Relaxed structures: Li4SbVO6

One point defect at a time was put into Li4SbVO6: O vacancy (site 2 of 3); O interstitial. The perfect cell has 36 atoms. Its lattice was held, and the atoms relaxed.

A neutral O vacancy (site 2 of 3) in Li4SbVO6 (C2), 36-atom cell, spin-polarized, relaxed in PBE (VASP):
35
Lattice="0.8336 -4.4937 4.8796 0.8336 4.4937 4.8796 -7.0734 0 4.8992" pbc="T T T"
Li -0.914 1.359 2.411
Li -3.533 0.026 2.516
O -0.142 -2.89 3.724
O -5.21 0.036 3.733
O 0.092 -0.034 3.686
O -0.003 2.944 3.805
Sb 0.81 -1.519 4.844
Li -1.887 -0.019 4.943
Sb -1.726 2.971 4.894
Sb -4.613 -1.498 5.028
O -0.865 -1.595 5.983
O -0.773 1.604 6.015
O -3.483 2.898 5.958
O -3.438 -2.977 6.061
O -3.643 0.067 6.054
Li -2.585 -1.458 7.304
Li -5.271 0.224 7.349
Li -0.075 0.202 7.284
Li -2.857 1.472 7.399
Li -0.335 3.016 7.477
O -4.542 1.503 8.546
O -1.812 -2.901 8.635
O -4.544 -1.634 8.633
O -1.656 0.004 8.636
O -2.069 2.907 8.746
Li 1.606 0.111 9.59
Li -3.573 -0.047 9.74
V -6.136 1.481 9.705
V -3.572 -2.963 9.757
V -1.064 1.492 9.811
O -5.34 -2.915 10.873
O -0.176 -0.05 10.946
O -5.463 0.013 10.877
Li -4.542 -1.478 12.205
Li -4.296 1.27 12.238

A neutral O interstitial in Li4SbVO6 (C2), 36-atom cell, spin-polarized, relaxed in PBE (VASP):
37
Lattice="0.8336 -4.4937 4.8796 0.8336 4.4937 4.8796 -7.0734 0 4.8992" pbc="T T T"
Li -0.915 -1.466 2.505
Li -1.241 1.28 2.506
O 0.21 2.377 3.091
O -5.222 -0.069 3.746
O -0.128 -2.89 3.792
O -0.016 -0.079 3.776
V 0.779 1.556 4.823
V -1.844 -2.93 4.942
Sb 0.81 -1.502 4.921
Li -1.803 -0.005 4.949
Li -6.946 0.099 4.948
V -4.455 1.471 4.889
Sb -1.965 3.038 5.068
O -0.913 -1.633 6.028
O -3.715 0.01 6.046
O -0.957 1.593 6.029
O -3.558 -2.88 6.111
O -3.621 2.926 6.11
Li -2.881 -4.364 7.338
Li -5.175 3.002 7.288
Li -2.82 -1.432 7.41
Li -5.441 0.064 7.364
Li -0.117 0.232 7.385
Li -2.828 1.354 7.438
O -1.925 -2.847 8.704
O -4.577 -1.571 8.685
O -1.81 0.002 8.719
O -4.469 1.525 8.693
O -1.936 2.871 8.713
O 0.673 -1.154 8.99
Li -3.705 0.016 9.78
Sb -3.644 2.963 9.821
O -5.289 -2.986 10.806
O -5.546 0.047 10.902
O -5.324 2.903 10.928
O -0.354 0.015 11.048
Li -4.575 1.45 12.237
